Relaxed structures: Sc4IrPd3

In Sc4IrPd3, one Pd atom in 12 (14-fold site) was replaced by Li or Ag. All runs used one cell of 32 atoms, in which the atoms and the lattice relaxed.

Sc4IrPd3 (P4/mmm), relaxed in r2SCAN:
{"group": "P4/mmm", "cell": {"a": 3.209, "c": 13.601}, "sites": [["Ir", "1c", 0.5, 0.5, 0], ["Pd", "1d", 0.5, 0.5, 0.5], ["Pd", "2h", 0.5, 0.5, 0.2479], ["Sc", "2g", 0, 0, 0.1198], ["Sc", "2g", 0, 0, 0.3736]]}

Sc4IrPd3 (P4/mmm), relaxed in PBEsol:
{"group": "P4/mmm", "cell": {"a": 3.184, "c": 13.488}, "sites": [["Ir", "1c", 0.5, 0.5, 0], ["Pd", "1d", 0.5, 0.5, 0.5], ["Pd", "2h", 0.5, 0.5, 0.2477], ["Sc", "2g", 0, 0, 0.1197], ["Sc", "2g", 0, 0, 0.3735]]}

Sc4IrPd3 (P4/mmm), relaxed in HSE06:
{"group": "P4/mmm", "cell": {"a": 3.199, "c": 13.72}, "sites": [["Ir", "1c", 0.5, 0.5, 0], ["Pd", "1d", 0.5, 0.5, 0.5], ["Pd", "2h", 0.5, 0.5, 0.247], ["Sc", "2g", 0, 0, 0.1194], ["Sc", "2g", 0, 0, 0.3731]]}

Li substituting for Pd (14-fold site) in Sc4IrPd3 (P4/mmm), 1 in 12, relaxed in r2SCAN:
{"group": "I4mm", "cell": {"a": 6.449, "c": 27.039}, "sites": [["Ir", "2a", 0, 0, 0.251], ["Ir", "2a", 0, 0, 0.7496], ["Ir", "4b", 0, 0.5, 0.2491], ["Li", "2a", 0, 0, 0.3735], ["Pd", "2a", 0, 0, 0.0021], ["Pd", "2a", 0, 0, 0.1263], ["Pd", "2a", 0, 0, 0.4954], ["Pd", "2a", 0, 0, 0.6257], ["Pd", "2a", 0, 0, 0.8731], ["Pd", "4b", 0, 0.5, 0.0024], ["Pd", "4b", 0, 0.5, 0.1259], ["Pd", "4b", 0, 0.5, 0.3741], ["Sc", "8c", 0.2476, 0.2476, 0.937], ["Sc", "8c", 0.249, 0.249, 0.5633], ["Sc", "8c", 0.2493, 0.2493, 0.8096], ["Sc", "8c", 0.2497, 0.2497, 0.1901]]}

Li substituting for Pd (14-fold site) in Sc4IrPd3 (P4/mmm), 1 in 12, relaxed in PBEsol:
{"group": "I4mm", "cell": {"a": 6.4, "c": 26.803}, "sites": [["Ir", "2a", 0, 0, 0.251], ["Ir", "2a", 0, 0, 0.7495], ["Ir", "4b", 0, 0.5, 0.2491], ["Li", "2a", 0, 0, 0.3736], ["Pd", "2a", 0, 0, 0.0027], ["Pd", "2a", 0, 0, 0.1259], ["Pd", "2a", 0, 0, 0.4956], ["Pd", "2a", 0, 0, 0.6262], ["Pd", "2a", 0, 0, 0.873], ["Pd", "4b", 0, 0.5, 0.002], ["Pd", "4b", 0, 0.5, 0.126], ["Pd", "4b", 0, 0.5, 0.3741], ["Sc", "8c", 0.2473, 0.2473, 0.937], ["Sc", "8c", 0.2487, 0.2487, 0.5633], ["Sc", "8c", 0.2492, 0.2492, 0.8096], ["Sc", "8c", 0.2496, 0.2496, 0.19]]}

Li substituting for Pd (14-fold site) in Sc4IrPd3 (P4/mmm), 1 in 12, relaxed in HSE06:
{"group": "I4mm", "cell": {"a": 6.428, "c": 27.248}, "sites": [["Ir", "2a", 0, 0, 0.2506], ["Ir", "2a", 0, 0, 0.7499], ["Ir", "4b", 0, 0.5, 0.2494], ["Li", "2a", 0, 0, 0.3731], ["Pd", "2a", 0, 0, 0.0011], ["Pd", "2a", 0, 0, 0.1275], ["Pd", "2a", 0, 0, 0.4964], ["Pd", "2a", 0, 0, 0.6251], ["Pd", "2a", 0, 0, 0.873], ["Pd", "4b", 0, 0.5, 0.0023], ["Pd", "4b", 0, 0.5, 0.1264], ["Pd", "4b", 0, 0.5, 0.3736], ["Sc", "8c", 0.2485, 0.2485, 0.9365], ["Sc", "8c", 0.2497, 0.2497, 0.5633], ["Sc", "8c", 0.25, 0.25, 0.1902], ["Sc", "8c", 0.25, 0.25, 0.8099]]}

Ag substituting for Pd (14-fold site) in Sc4IrPd3 (P4/mmm), 1 in 12, relaxed in r2SCAN:
{"group": "I4mm", "cell": {"a": 6.467, "c": 27.004}, "sites": [["Ag", "2a", 0, 0, 0.3741], ["Ir", "2a", 0, 0, 0.2498], ["Ir", "2a", 0, 0, 0.749], ["Ir", "4b", 0, 0.5, 0.2492], ["Pd", "2a", 0, 0, 0.0025], ["Pd", "2a", 0, 0, 0.1256], ["Pd", "2a", 0, 0, 0.4986], ["Pd", "2a", 0, 0, 0.6264], ["Pd", "2a", 0, 0, 0.8731], ["Pd", "4b", 0, 0.5, 0.0014], ["Pd", "4b", 0, 0.5, 0.126], ["Pd", "4b", 0, 0.5, 0.374], ["Sc", "8c", 0.2469, 0.2469, 0.9377], ["Sc", "8c", 0.2483, 0.2483, 0.809], ["Sc", "8c", 0.249, 0.249, 0.5634], ["Sc", "8c", 0.2496, 0.2496, 0.1898]]}

Ag substituting for Pd (14-fold site) in Sc4IrPd3 (P4/mmm), 1 in 12, relaxed in PBEsol:
{"group": "I4mm", "cell": {"a": 6.416, "c": 26.774}, "sites": [["Ag", "2a", 0, 0, 0.3741], ["Ir", "2a", 0, 0, 0.2499], ["Ir", "2a", 0, 0, 0.7489], ["Ir", "4b", 0, 0.5, 0.2492], ["Pd", "2a", 0, 0, 0.0027], ["Pd", "2a", 0, 0, 0.1255], ["Pd", "2a", 0, 0, 0.4987], ["Pd", "2a", 0, 0, 0.6266], ["Pd", "2a", 0, 0, 0.8731], ["Pd", "4b", 0, 0.5, 0.0012], ["Pd", "4b", 0, 0.5, 0.126], ["Pd", "4b", 0, 0.5, 0.374], ["Sc", "8c", 0.2468, 0.2468, 0.9377], ["Sc", "8c", 0.2483, 0.2483, 0.809], ["Sc", "8c", 0.2489, 0.2489, 0.5634], ["Sc", "8c", 0.2495, 0.2495, 0.1898]]}

Ag substituting for Pd (14-fold site) in Sc4IrPd3 (P4/mmm), 1 in 12, relaxed in HSE06:
{"group": "I4mm", "cell": {"a": 6.434, "c": 27.345}, "sites": [["Ag", "2a", 0, 0, 0.3742], ["Ir", "2a", 0, 0, 0.2496], ["Ir", "2a", 0, 0, 0.7491], ["Ir", "4b", 0, 0.5, 0.2491], ["Pd", "2a", 0, 0, 0.0026], ["Pd", "2a", 0, 0, 0.126], ["Pd", "2a", 0, 0, 0.4981], ["Pd", "2a", 0, 0, 0.6268], ["Pd", "2a", 0, 0, 0.8727], ["Pd", "4b", 0, 0.5, 0.0019], ["Pd", "4b", 0, 0.5, 0.1264], ["Pd", "4b", 0, 0.5, 0.3733], ["Sc", "8c", 0.2468, 0.2468, 0.9377], ["Sc", "8c", 0.2484, 0.2484, 0.809], ["Sc", "8c", 0.249, 0.249, 0.5634], ["Sc", "8c", 0.2496, 0.2496, 0.1898]]}
